Relaxed structures: YSc3O6

Biaxial strain was applied to YSc3O6 in the (11-20) plane. Positive strain is tensile. The atoms and the rest of the lattice relaxed, so that the only stress is the imposed one.

YSc3O6 (R3), +1.5% biaxial strain in the (11-20) plane, relaxed in PBE (Quantum ESPRESSO):
10
Lattice="4.2495 -2.9234 -2.7085 4.2463 -2.9167 2.6964 0.426 -5.8395 -0.0074" pbc="T T T"
O 3.625 -4.993 -1.855
O 6.588 -5.752 -1.136
O 3.7 -7.964 -0.907
Sc 7.614 -9.953 -0.024
Y 5.677 -7.451 -0.024
Sc 3.195 -4.158 -0.004
Sc 1.296 -1.712 0.002
O 5.105 -3.848 0.788
O 2.496 -5.85 1.028
O 5.313 -6.716 2.035

YSc3O6 (R3), +3% biaxial strain in the (11-20) plane, relaxed in PBE (Quantum ESPRESSO):
10
Lattice="4.3146 -2.9703 -2.6813 4.3068 -2.956 2.6533 0.4323 -5.9258 -0.0162" pbc="T T T"
O 3.683 -5.069 -1.842
O 6.678 -5.836 -1.117
O 3.754 -8.083 -0.902
Sc 7.732 -10.091 -0.053
Y 5.762 -7.582 -0.053
Sc 3.256 -4.208 -0.01
Sc 1.314 -1.756 0.004
O 5.175 -3.896 0.768
O 2.531 -5.935 0.992
O 5.382 -6.804 1.993

YSc3O6 (R3), +4.5% biaxial strain in the (11-20) plane, relaxed in PBE (Quantum ESPRESSO):
10
Lattice="4.3794 -3.0171 -2.6528 4.3675 -2.9955 2.6098 0.4386 -6.0121 -0.0248" pbc="T T T"
O 3.742 -5.143 -1.828
O 6.766 -5.92 -1.098
O 3.811 -8.203 -0.898
Sc 7.851 -10.228 -0.083
Y 5.845 -7.713 -0.082
Sc 3.322 -4.258 -0.015
Sc 1.331 -1.803 0.006
O 5.244 -3.945 0.749
O 2.568 -6.019 0.959
O 5.448 -6.893 1.951

YSc3O6 (R3), +4.5% biaxial strain in the (11-20) plane, other dimensions held, relaxed in PBE (Quantum ESPRESSO):
10
Lattice="4.3735 -3.0063 -2.7357 4.3735 -3.0063 2.7357 0.4386 -6.0121 0" pbc="T T T"
O 3.728 -5.132 -1.858
O 6.755 -5.914 -1.132
O 3.809 -8.179 -0.9
Sc 7.846 -10.247 -0.015
Y 5.862 -7.703 -0.021
Sc 3.312 -4.285 0.006
Sc 1.35 -1.801 0.001
O 5.243 -3.955 0.813
O 2.572 -6.013 1.055
O 5.451 -6.895 2.051
